Monoclinic La3Y2ScO6 from first principles

This crystal was modelled from LaYO2 (R-3m) by replacing 33.3% of the Y by Sc in an ordered pattern.

The geometry is from r2SCAN (VASP, 520 eV cutoff) under symmetry constraints. Values from PBEsol (VASP) and the machine-learned potential MACE-MPA-0 follow a separate relaxation.

Computing times, on virtual CPUs of a shared Intel Xeon server
Method | k-points | One run
r2SCAN (VASP) | 6×6×5 | 4.2 min on 12 CPUs
PBEsol (VASP) | 6×6×5 | 3.3 min on 8 CPUs
revTPSS (VASP) | 6×6×5 | 14 min on 6 CPUs
mBEEF (VASP) | 6×6×5 | 6.9 min on 6 CPUs
B3PW91 (VASP) | 3×3×3 | 13 min on 16 CPUs
HSE06 (VASP) | 3×3×3 | 15 min on 16 CPUs
MACE-MPA-0 | n/a | under 1 s on 1 CPU
One run is the wall time to compute the 12-atom cell from scratch, at fixed geometry with those k-points, plus any analysis of its bands, orbitals and charges, which differs between methods.

Property | r2SCAN | PBEsol | MACE-MPA-0
Formation energy (eV/atom) | −3.123 | −2.930 | −2.979
Volume per atom (Å³) | 20.43 | 19.87 | 20.77
Bulk modulus (GPa) | n/a | n/a | 97

It has no band gap in r2SCAN. r2SCAN in the program GPAW has no result, as it didn't converge within the allowed steps.

At 0 K, MACE-MPA-0 finds no imaginary vibration at the zone centre. Its r2SCAN energy of mixing from LaYO2 and LaScO2 in the R-3m structure is +5 meV/atom.

The crystal is monoclinic, C2/m (No. 12), with a = 6.661 Å, b = 11.527 Å, c = 6.759 Å, β = 109.2°. Its sites are O 8j (0.387, 0.3338, 0.162), 4i (0.395, 0, 0.181); Sc 2d (0, 1/2, 1/2); Y 4h (0, 0.1666, 1/2); La 2a (0, 0, 0), 4g (0, 0.3344, 0). La has 6 O at 2.45 to 2.51 Å.